Relaxed structures: Sr2CuO2F

In Sr2CuO2F, every F atom was replaced by Cl or Br. Each began in the structure of Sr2CuO2F, and the atoms and the lattice relaxed within its symmetry.

Sr2CuO2F (R-3m), relaxed in r2SCAN (our DFT code):
{"group": "R-3m", "cell": {"a": 3.944, "c": 24.422}, "sites": [["Cu", "3a", 0, 0, 0], ["F", "3b", 0, 0, 0.5], ["O", "6c", 0, 0, 0.0735], ["Sr", "6c", 0, 0, 0.2319]]}

Sr2CuO2F (R-3m), relaxed in PBEsol (Quantum ESPRESSO):
{"group": "R-3m", "cell": {"a": 3.908, "c": 24.479}, "sites": [["Cu", "3a", 0, 0, 0], ["F", "3b", 0, 0, 0.5], ["O", "6c", 0, 0, 0.0733], ["Sr", "6c", 0, 0, 0.2322]]}

Sr2CuO2F (R-3m), relaxed in r2SCAN+rVV10 (our DFT code):
{"group": "R-3m", "cell": {"a": 3.939, "c": 24.056}, "sites": [["Cu", "3a", 0, 0, 0], ["F", "3b", 0, 0, 0.5], ["O", "6c", 0, 0, 0.0745], ["Sr", "6c", 0, 0, 0.231]]}

Sr2CuO2Cl (R-3m), relaxed in PBEsol (Quantum ESPRESSO):
{"group": "R-3m", "cell": {"a": 3.978, "c": 27.217}, "sites": [["Cl", "3b", 0, 0, 0.5], ["Cu", "3a", 0, 0, 0], ["O", "6c", 0, 0, 0.0659], ["Sr", "6c", 0, 0, 0.2437]]}

Sr2CuO2Cl (R-3m), relaxed in r2SCAN+rVV10 (our DFT code):
{"group": "R-3m", "cell": {"a": 3.995, "c": 27.278}, "sites": [["Cl", "3b", 0, 0, 0.5], ["Cu", "3a", 0, 0, 0], ["O", "6c", 0, 0, 0.0657], ["Sr", "6c", 0, 0, 0.2438]]}

Sr2CuO2Br (R-3m), relaxed in r2SCAN (our DFT code):
{"group": "R-3m", "cell": {"a": 4.043, "c": 28.32}, "sites": [["Br", "3b", 0, 0, 0.5], ["Cu", "3a", 0, 0, 0], ["O", "6c", 0, 0, 0.0633], ["Sr", "6c", 0, 0, 0.2475]]}

Sr2CuO2Br (R-3m), relaxed in PBEsol (Quantum ESPRESSO):
{"group": "R-3m", "cell": {"a": 4.006, "c": 28.073}, "sites": [["Br", "3b", 0, 0, 0.5], ["Cu", "3a", 0, 0, 0], ["O", "6c", 0, 0, 0.0639], ["Sr", "6c", 0, 0, 0.247]]}
